Orthorhombic TaCoB from first principles

The starting structure is Materials Project mp-1193187.

VASP relaxed the atoms and the lattice in PBE, with PBE PAW potentials (B, Co, Ta_pv), a 520 eV cutoff, Gaussian smearing of 0.1 eV and 8×2×5 k-points along the computed cell's own vectors. The spins are collinear and spin–orbit coupling is left out, so no moment has an orbital part. An atom's moment is the part within a sphere round it, so the atoms' moments needn't add up to the cell's. In a test, a search of spin orders like the one below ended with antiparallel spins for three in four known antiferromagnets, and with parallel ones for seven in eight ferromagnets.

Computing times, on virtual CPUs of a shared Intel Xeon server
Method | k-points | Work | Runs | Total CPU time
PBE (VASP) | 8×2×5 | 1 cell of 30 atoms, relaxed | 4 | 12 h
A total includes any relaxation, mostly from another method's geometry, and further runs for band edges, spin states, other properties or references, whose cells and meshes can differ.

The PBE formation energy is against the pure elements, each relaxed by the same method, and has no fitted corrections. In a test on known compounds, such values lay typically 0.05 eV per atom from measured enthalpies, and over 0.18 in one case of ten. It doesn't show whether the crystal is stable against other compounds.

The crystal is orthorhombic (Pmmn). Its 30-atom cell in JSON:
{"lattice_angstrom": [[3.2921, 0.0, 0.0], [0.0, 16.9548, 0.0], [0.0, 0.0, 5.8804]], "species": ["B", "B", "B", "B", "B", "B", "B", "B", "B", "B", "Co", "Co", "Co", "Co", "Co", "Co", "Co", "Co", "Co", "Co", "Ta", "Ta", "Ta", "Ta", "Ta", "Ta", "Ta", "Ta", "Ta", "Ta"], "fractional": [[0.0, 0.2021, 0.7661], [0.0, 0.7979, 0.7661], [0.5, 0.2979, 0.2339], [0.5, 0.7021, 0.2339], [0.0, 0.1008, 0.2698], [0.0, 0.8992, 0.2698], [0.5, 0.3992, 0.7302], [0.5, 0.6008, 0.7302], [0.0, 0.5, 0.233], [0.5, 0.0, 0.767], [0.0, 0.2258, 0.1433], [0.0, 0.7742, 0.1433], [0.5, 0.2742, 0.8567], [0.5, 0.7258, 0.8567], [0.0, 0.0712, 0.6495], [0.0, 0.9288, 0.6495], [0.5, 0.4288, 0.3505], [0.5, 0.5712, 0.3505], [0.0, 0.0, 0.0064], [0.5, 0.5, 0.9936], [0.0, 0.3209, 0.5285], [0.0, 0.6791, 0.5285], [0.5, 0.1791, 0.4715], [0.5, 0.8209, 0.4715], [0.0, 0.3749, 0.023], [0.0, 0.6251, 0.023], [0.5, 0.1251, 0.977], [0.5, 0.8749, 0.977], [0.0, 0.5, 0.6453], [0.5, 0.0, 0.3547]]}

Spin moments in μB, in the same order of atoms:
PBE: 0.00 0.00 0.00 0.00 0.00 0.00 0.00 0.00 0.00 0.00 0.00 0.00 0.00 0.00 0.00 0.00 0.00 0.00 0.00 0.00 0.00 0.00 0.00 0.00 0.00 0.00 0.00 0.00 0.00 0.00

Net spin moment of the 30-atom cell: PBE gives 0.00 μB
Formation energy: PBE gives −0.621 eV/atom
Volume: PBE gives 10.94 Å³ per atom

In PBE the state given has no atom with a moment of 0.1 μB or more, and no gap or one of under 0.1 eV. Its spins started with sizes of 2.5 μB on Co. The crystal was first relaxed from a start with parallel spins, and two other patterns of signs were then tried at that geometry. The first state is the one given. The nearest other had no atom with a moment of 0.1 μB or more, with a net moment of 0.30 μB for this cell, and lay within 1 meV per atom of Co of it, above or below. So small a difference leaves the true order open. The relaxation kept the symmetry of the atoms and their starting spins. Any distortions of under 0.02 Å were then averaged out.